Au2Ni3Sn2 (Cm)

The starting structure is that of Ni3Sn4 (C2/m), with 1/2 of the Sn replaced by Au in one ordered arrangement.

Structure relaxed by PBE in the program VASP. Relaxed separately: the machine-learned potential PET-OMat-S.

Computing times, on virtual CPUs of a shared server
Method | k-points | One run
PBE (VASP) | 9×9×7 | 4 min on 2 CPUs
r2SCAN (VASP) | 9×9×7 | 11 min on 8 CPUs
PET-OMat-S | n/a | under 1 s on 1 CPU
One run is the wall time to compute the 7-atom cell from scratch, at fixed geometry with those k-points, plus any analysis of its bands, orbitals and charges, which differs between methods.

The density of states is a broadened average over interpolated bands, and can be 20% or more from the value at the Fermi level itself. The properties listed below are for a state with no moment on Ni. The k-mesh alone can make changes of about 3% in the density of states, so its trend here is hardly resolved.

The crystal is monoclinic (Cm). Its primitive cell in POSCAR format:
Au2Ni3Sn2
1.0
-2.0366 2.1152 -5.4671
2.0366 2.1152 -5.4671
0 -5.3354 -0.001
Ni Sn Au
3 2 2
Direct
0.9959 0.9959 0.9667
0.2049 0.2049 0.3599
0.7794 0.7794 0.674
0.5548 0.5548 0.2741
0.191 0.191 0.8534
0.4359 0.4359 0.6459
0.8381 0.8381 0.226

Property | PBE | PET-OMat-S
Formation energy (eV/atom) | −0.097 | −0.102
Volume per atom (Å³) | 16.97 | 16.89
Bulk modulus (GPa) | n/a | 115
Density of states at E_F (states/eV per atom) | 0.65 | n/a

It has no band gap in PBE, and the states at the Fermi level are mainly Ni d.

At 0 K, PET-OMat-S finds no imaginary vibration in a supercell of 56 atoms.